Computed properties of YAl2B3N6 (P-6m2)

This crystal was modelled from GaAl2B3N6 (P-6m2; itself made from BN by substitution) by replacing Ga by Y.

How was it computed?
Structure relaxed by r2SCAN+D3(BJ) in our DFT code. Relaxed separately: rVV10 (our DFT code).

Computing times, on virtual CPUs of a shared Intel Xeon (Granite Rapids) server
Method | k-points | One run
r2SCAN+D3(BJ) (our DFT code) | 13×13×2 | 78 s on 1 CPU
r2SCAN+D3(BJ) (VASP) | 13×13×2 | not given
rVV10 (our DFT code) | 13×13×2 | 83 s on 1 CPU
r2SCAN (our DFT code) | 13×13×2 | 45 s on 1 CPU
One run is the wall time to compute the 12-atom cell from scratch, at fixed geometry with those k-points, plus any analysis of its bands, orbitals and charges, which differs between methods.

The cell's proportions changed by 22% as it relaxed. A machine-learned potential finds that this structure, once disturbed, distorts and gains at least 1234 meV per atom. The density of states is a broadened average over interpolated bands, and can be 20% or more from the value at the Fermi level itself.

What does the calculation predict?
Method | Formation energy (eV/atom) | Volume per atom (Å³) | Density of states within 0.4 eV of E_F (states/eV per atom)
r2SCAN+D3(BJ) | 0.251 | 11.50 | 0.17
rVV10 | 0.266 | 12.20 | 0.19

It has no band gap in r2SCAN+D3(BJ). In VASP, r2SCAN+D3(BJ) gives a formation energy of 0.205 eV/atom. The hybrid HSE06 in the program VASP has no result, as it failed a test of convergence.

What is known of its stability?
In r2SCAN+D3(BJ) it is unstable against its elements.

Where are the atoms?
The crystal is hexagonal (P-6m2). Its primitive cell in JSON:
{"lattice_angstrom": [[3.0108, 0.0, 0.0], [-1.5054, 2.6074, 0.0], [0.0, 0.0, 17.5726]], "species": ["B", "B", "B", "N", "N", "N", "N", "N", "N", "Al", "Al", "Y"], "fractional": [[0.0, 0.0, 0.8261], [0.0, 0.0, 0.1739], [0.0, 0.0, 0.0], [0.6667, 0.3333, 0.6526], [0.3333, 0.6667, 0.8266], [0.6667, 0.3333, 0.0], [0.3333, 0.6667, 0.1734], [0.6667, 0.3333, 0.3474], [0.3333, 0.6667, 0.5], [0.0, 0.0, 0.6776], [0.0, 0.0, 0.3224], [0.0, 0.0, 0.5]]}